Relaxed structures: Si

Films of Si with (001) faces were cut to different thicknesses. Hydrogen caps every broken bond. The in-plane lattice was held at the bulk's, and all atoms relaxed.

The (001) surface of Si (Ia-3), 6.7 Å film, hydrogen-capped, relaxed in r2SCAN (VASP):
24
Lattice="6.6433 0 0 0 6.6433 0 0 0 20.1071" pbc="T T F"
H 1.852 0.719 6.442
H 4.791 2.603 6.442
H 1.469 4.041 6.442
H 5.174 5.924 6.442
Si 2.363 0.996 7.816
Si 4.28 2.326 7.816
Si 0.958 4.317 7.816
Si 5.685 5.647 7.816
Si 5.676 1 9.081
Si 0.967 2.322 9.081
Si 4.289 4.322 9.081
Si 2.354 5.643 9.081
Si 4.289 1 11.026
Si 2.354 2.322 11.026
Si 5.676 4.322 11.026
Si 0.967 5.643 11.026
Si 0.958 0.996 12.291
Si 5.685 2.326 12.291
Si 2.363 4.317 12.291
Si 4.28 5.647 12.291
H 1.469 0.719 13.665
H 5.174 2.603 13.665
H 1.852 4.041 13.665
H 4.791 5.924 13.665

The (001) surface of Si (Ia-3), 10.0 Å film, hydrogen-capped, relaxed in r2SCAN (VASP):
32
Lattice="6.6433 0 0 0 6.6433 0 0 0 23.4357" pbc="T T F"
H 1.85 0.727 6.442
H 4.793 2.595 6.442
H 1.471 4.049 6.442
H 5.172 5.916 6.442
Si 2.362 0.999 7.817
Si 4.282 2.323 7.817
Si 0.96 4.32 7.817
Si 5.683 5.645 7.817
Si 5.676 0.996 9.086
Si 0.967 2.326 9.086
Si 4.289 4.317 9.086
Si 2.355 5.648 9.086
Si 4.313 0.994 11.051
Si 2.33 2.327 11.051
Si 5.652 4.316 11.051
Si 0.992 5.649 11.051
Si 0.992 0.994 12.384
Si 5.652 2.327 12.384
Si 2.33 4.316 12.384
Si 4.313 5.649 12.384
Si 2.355 0.996 14.35
Si 4.289 2.326 14.35
Si 0.967 4.317 14.35
Si 5.676 5.648 14.35
Si 5.683 0.999 15.619
Si 0.96 2.323 15.619
Si 4.282 4.32 15.619
Si 2.362 5.645 15.619
H 5.172 0.727 16.994
H 1.471 2.595 16.994
H 4.793 4.049 16.994
H 1.85 5.916 16.994

The (001) surface of Si (Ia-3), 13.3 Å film, hydrogen-capped, relaxed in r2SCAN (VASP):
40
Lattice="6.6433 0 0 0 6.6433 0 0 0 26.7643" pbc="T T F"
H 1.852 0.727 6.447
H 4.792 2.595 6.447
H 1.47 4.048 6.447
H 5.173 5.917 6.447
Si 2.362 0.998 7.823
Si 4.282 2.323 7.823
Si 0.96 4.32 7.823
Si 5.683 5.645 7.823
Si 5.677 0.996 9.091
Si 0.967 2.326 9.091
Si 4.288 4.317 9.091
Si 2.355 5.647 9.091
Si 4.314 0.997 11.057
Si 2.329 2.325 11.057
Si 5.651 4.319 11.057
Si 0.993 5.646 11.057
Si 0.991 0.99 12.391
Si 5.652 2.332 12.391
Si 2.33 4.311 12.391
Si 4.313 5.654 12.391
Si 2.33 0.99 14.373
Si 4.313 2.332 14.373
Si 0.991 4.311 14.373
Si 5.652 5.654 14.373
Si 5.651 0.997 15.708
Si 0.993 2.325 15.708
Si 4.314 4.319 15.708
Si 2.329 5.646 15.708
Si 4.288 0.996 17.673
Si 2.355 2.326 17.673
Si 5.677 4.317 17.673
Si 0.967 5.647 17.673
Si 0.96 0.998 18.941
Si 5.683 2.323 18.941
Si 2.362 4.32 18.941
Si 4.282 5.645 18.941
H 1.47 0.727 20.317
H 5.173 2.595 20.317
H 1.852 4.048 20.317
H 4.792 5.917 20.317
